Relaxed structures: Ti

The outermost plane of Ti on both faces of a (10-10) film of Ti was replaced by Al, Nb or Ta. The film has 8 atoms in its cell. They relaxed, at the in-plane lattice that an earlier step gave it.

A (10-10) film of Ti, about 10 Å thick, relaxed in PBEsol (GPAW):
8
Lattice="2.8996 0 0 0 4.5854 0 0 0 21.3776" pbc="T T F"
Ti 1.45 3.439 6.569
Ti 0 1.146 7.395
Ti 0 3.439 8.991
Ti 1.45 1.146 9.876
Ti 1.45 3.439 11.502
Ti 0 1.146 12.387
Ti 0 3.439 13.983
Ti 1.45 1.146 14.808

A (10-10) film of Ti, about 10 Å thick, with Al for the outermost Ti, relaxed in PBEsol (GPAW):
8
Lattice="2.8996 0 0 0 4.5854 0 0 0 21.2276" pbc="T T F"
Al 1.45 3.439 6.413
Ti 0 1.146 7.307
Ti 0 3.439 8.855
Ti 1.45 1.146 9.832
Ti 1.45 3.439 11.396
Ti 0 1.146 12.373
Ti 0 3.439 13.921
Al 1.45 1.146 14.815

A (10-10) film of Ti, about 10 Å thick, with Nb for the outermost Ti, relaxed in PBEsol (GPAW):
8
Lattice="2.8996 0 0 0 4.5854 0 0 0 21.2276" pbc="T T F"
Nb 1.45 3.439 6.884
Ti 0 1.146 7.15
Ti 0 3.439 9.237
Ti 1.45 1.146 9.534
Ti 1.45 3.439 11.694
Ti 0 1.146 11.991
Ti 0 3.439 14.078
Nb 1.45 1.146 14.344

A (10-10) film of Ti, about 10 Å thick, with Ta for the outermost Ti, relaxed in PBEsol (GPAW):
8
Lattice="2.8996 0 0 0 4.5854 0 0 0 21.2276" pbc="T T F"
Ta 1.45 3.439 6.762
Ti 0 1.146 7.192
Ti 0 3.439 9.113
Ti 1.45 1.146 9.63
Ti 1.45 3.439 11.597
Ti 0 1.146 12.115
Ti 0 3.439 14.036
Ta 1.45 1.146 14.466
